Relaxed structures: MgSiP2

In MgSiP2, one Mg atom in 10 was replaced by Nb, Ta or Ir. All runs used one cell of 40 atoms, in which the atoms and the lattice relaxed.

Nb substituting for Mg in MgSiP2 (I-42d), 1 in 10, spin-polarized, relaxed in r2SCAN (VASP):
{"group": "I-4", "cell": {"a": 12.702, "c": 10.299}, "sites": [["Mg", "2b", 0, 0, 0.5], ["Mg", "8g", 0.0983, 0.7002, 0.9993], ["Mg", "8g", 0.0994, 0.1991, 0.2528], ["Nb", "2d", 0, 0.5, 0.75], ["P", "8g", 0.0335, 0.859, 0.8745], ["P", "8g", 0.0394, 0.338, 0.6277], ["P", "8g", 0.0581, 0.3656, 0.1275], ["P", "8g", 0.0687, 0.842, 0.3763], ["P", "8g", 0.2334, 0.2581, 0.8768], ["Si", "2a", 0, 0, 0], ["Si", "2c", 0, 0.5, 0.25], ["Si", "8g", 0.1, 0.2005, 0.7516], ["Si", "8g", 0.1013, 0.6986, 0.4982]]}

Nb substituting for Mg in MgSiP2 (I-42d), 1 in 10, spin-polarized, relaxed in PBEsol (VASP):
{"group": "I-4", "cell": {"a": 12.711, "c": 10.244}, "sites": [["Mg", "2d", 0, 0.5, 0.75], ["Mg", "8g", 0.0979, 0.1995, 0.2481], ["Mg", "8g", 0.0988, 0.6987, 0.5038], ["Nb", "2a", 0, 0, 0], ["P", "8g", 0.0338, 0.359, 0.1245], ["P", "8g", 0.0381, 0.8392, 0.8795], ["P", "8g", 0.0578, 0.8652, 0.3781], ["P", "8g", 0.0695, 0.3424, 0.6268], ["P", "8g", 0.2339, 0.7578, 0.1274], ["Si", "2b", 0, 0, 0.5], ["Si", "2c", 0, 0.5, 0.25], ["Si", "8g", 0.1, 0.701, 0.0023], ["Si", "8g", 0.1016, 0.1983, 0.7477]]}

Ta substituting for Mg in MgSiP2 (I-42d), 1 in 10, spin-polarized, relaxed in r2SCAN (VASP):
{"group": "I-4", "cell": {"a": 12.689, "c": 10.315}, "sites": [["Mg", "2c", 0, 0.5, 0.25], ["Mg", "8g", 0.098, 0.8001, 0.7488], ["Mg", "8g", 0.0991, 0.3012, 0.003], ["P", "8g", 0.0335, 0.641, 0.6246], ["P", "8g", 0.0387, 0.1608, 0.3793], ["P", "8g", 0.058, 0.1346, 0.8778], ["P", "8g", 0.069, 0.6579, 0.1265], ["P", "8g", 0.2338, 0.2421, 0.6272], ["Si", "2a", 0, 0, 0], ["Si", "2d", 0, 0.5, 0.75], ["Si", "8g", 0.1002, 0.2995, 0.5023], ["Si", "8g", 0.1015, 0.8016, 0.2479], ["Ta", "2b", 0, 0, 0.5]]}

Ta substituting for Mg in MgSiP2 (I-42d), 1 in 10, spin-polarized, relaxed in PBEsol (VASP):
{"group": "I-4", "cell": {"a": 12.694, "c": 10.271}, "sites": [["Mg", "2d", 0, 0.5, 0.75], ["Mg", "8g", 0.0976, 0.1992, 0.2471], ["Mg", "8g", 0.0986, 0.6987, 0.5043], ["P", "8g", 0.0341, 0.3592, 0.1244], ["P", "8g", 0.0374, 0.8398, 0.881], ["P", "8g", 0.0575, 0.865, 0.3781], ["P", "8g", 0.0697, 0.3425, 0.627], ["P", "8g", 0.2342, 0.7575, 0.128], ["Si", "2b", 0, 0, 0.5], ["Si", "2c", 0, 0.5, 0.25], ["Si", "8g", 0.1002, 0.7008, 0.0031], ["Si", "8g", 0.1019, 0.1981, 0.7475], ["Ta", "2a", 0, 0, 0]]}

Ir substituting for Mg in MgSiP2 (I-42d), 1 in 10, spin-polarized, relaxed in r2SCAN (VASP):
{"group": "I-4", "cell": {"a": 12.707, "c": 10.138}, "sites": [["Ir", "2b", 0, 0, 0.5], ["Mg", "2c", 0, 0.5, 0.25], ["Mg", "8g", 0.0959, 0.8044, 0.7385], ["Mg", "8g", 0.0986, 0.2997, 0.0012], ["P", "8g", 0.0324, 0.6401, 0.6226], ["P", "8g", 0.037, 0.158, 0.3943], ["P", "8g", 0.058, 0.1335, 0.8743], ["P", "8g", 0.0675, 0.66, 0.1306], ["P", "8g", 0.2358, 0.2459, 0.6285], ["Si", "2a", 0, 0, 0], ["Si", "2d", 0, 0.5, 0.75], ["Si", "8g", 0.101, 0.8027, 0.2557], ["Si", "8g", 0.1026, 0.3013, 0.5011]]}

Ir substituting for Mg in MgSiP2 (I-42d), 1 in 10, spin-polarized, relaxed in PBEsol (VASP):
{"group": "I-4", "cell": {"a": 12.729, "c": 10.066}, "sites": [["Ir", "2a", 0, 0, 0], ["Mg", "2d", 0, 0.5, 0.75], ["Mg", "8g", 0.0952, 0.1949, 0.2369], ["Mg", "8g", 0.0984, 0.7001, 0.5021], ["P", "8g", 0.0325, 0.3599, 0.1218], ["P", "8g", 0.0362, 0.8429, 0.8956], ["P", "8g", 0.0579, 0.8661, 0.3747], ["P", "8g", 0.0677, 0.34, 0.6316], ["P", "8g", 0.236, 0.7535, 0.1292], ["Si", "2b", 0, 0, 0.5], ["Si", "2c", 0, 0.5, 0.25], ["Si", "8g", 0.1012, 0.1968, 0.756], ["Si", "8g", 0.1029, 0.6989, 0.0007]]}
